LuScNi2Al4 (Amm2)

This crystal was built from ScNiAl2 (Cmcm) by making a 1 + 1 superlattice of Sc and Lu (001) planes.

Method
VASP relaxed the cell in r2SCAN, with PBE PAW potentials (Al, Sc_sv, Ni, Lu), a 500 eV cutoff, Gaussian smearing of 0.1 eV. That geometry also served for rVV10 (VASP). A copy was also relaxed with PBEsol (GPAW) and the machine-learned potential SevenNet-l3i5.

Computing times, on virtual CPUs of a shared Intel Xeon server
Method | k-points | One run
r2SCAN (VASP) | 9×9×5 | not given
r2SCAN (GPAW) | 9×9×5 | 4.1 min on 8 CPUs
PBEsol (GPAW) | 9×9×5 | 2.7 min on 4 CPUs
rVV10 (VASP) | 9×9×5 | not given
MS0 (VASP) | 9×9×5 | not given
SevenNet-l3i5 | n/a | under 1 s on 1 CPU
One run is the wall time to compute the 8-atom cell from scratch, at fixed geometry with those k-points, plus any analysis of its bands, orbitals and charges, which differs between methods.

The properties listed below are for a state with no moment on Ni. The density of states is a broadened average over interpolated bands, and can be 20% or more from the value at the Fermi level itself. The k-mesh alone can make changes of about 3% in the density of states, so its trend here is hardly resolved.

Structure
The crystal is orthorhombic (Amm2). Its primitive cell in extended XYZ format, in Å:
8
Lattice="1.5512 -3.6904 0 -5.2393 -0.031 0 0 0 -6.7159" pbc="T T T"
Al -0.56 -2.407 -0.33
Al -3.114 -1.309 -6.345
Al -3.114 -1.309 -3.729
Al -0.56 -2.407 -3.028
Lu -3.11 -3.478 -1.679
Sc -0.577 -0.243 -5.037
Ni -1.912 -0.804 -1.679
Ni -1.805 -2.93 -5.037

Properties
Method | Formation energy (eV/atom) | Volume per atom (Å³) | Bulk modulus (GPa) | Density of states within 0.4 eV of E_F (states/eV per atom)
r2SCAN | −0.690 | 16.27 | n/a | 0.40
PBEsol | −0.657 | 16.06 | n/a | 0.45
SevenNet-l3i5 | −0.675 | 16.49 | 98 | n/a
rVV10 | n/a | n/a | n/a | 0.45

It has no band gap in r2SCAN.

Stability
At 0 K, SevenNet-l3i5 finds no imaginary vibration in a supercell of 64 atoms.